Relaxed structures: MoN

In MoN, every Mo atom was replaced by V, Nb or W. Each began in the structure of MoN, and the atoms and the lattice relaxed within its symmetry.

VN (P63mc), held on the lattice of MoN, relaxed in PBEsol (VASP):
{"group": "P6_3mc", "cell": {"a": 5.69, "c": 5.618}, "sites": [["N", "2b", "1/3", "2/3", 0.7465], ["N", "6c", 0.1666, 0.3332, 0.2387], ["V", "2a", 0, 0, 0.4897], ["V", "6c", 0.0081, 0.5041, 0.9916]]}
